Relaxed structures: Sn3SSeTe

The Se and Te atoms of Sn3SSeTe were arranged in different patterns on the sites that they share. All patterns used one cell of 12 atoms with 4 of these sites, and the atoms and the lattice relaxed.

Sn3SSeTe (C2), relaxed in PBE (VASP):
{"group": "C2", "cell": {"a": 7.501, "b": 13.098, "c": 4.295, "beta": 124.91}, "sites": [["S", "2b", 0, 0.8229, 0.5], ["Se", "2b", 0, 0.4974, 0.5], ["Sn", "2a", 0, 0.3483, 0], ["Sn", "2a", 0, 0.6832, 0], ["Sn", "2a", 0, 0.9903, 0], ["Te", "2b", 0, 0.1578, 0.5]]}

Sn3SSeTe (C2), C2 order with 57% unlike pairs, unstable to distortion according to a learned potential, relaxed in PBE (VASP):
{"group": "C2", "cell": {"a": 7.484, "b": 13.132, "c": 7.484, "beta": 110.04}, "sites": [["S", "2a", 0, 0.4263, 0], ["S", "2b", 0, 0.9234, 0.5], ["Se", "2b", 0, 0.2513, 0.5], ["Se", "2b", 0, 0.5984, 0.5], ["Sn", "4c", 0.2338, 0.4112, 0.746], ["Sn", "4c", 0.2457, 0.7532, 0.7309], ["Sn", "4c", 0.2489, 0.5636, 0.259], ["Te", "2a", 0, 0.0903, 0], ["Te", "2a", 0, 0.7542, 0]]}
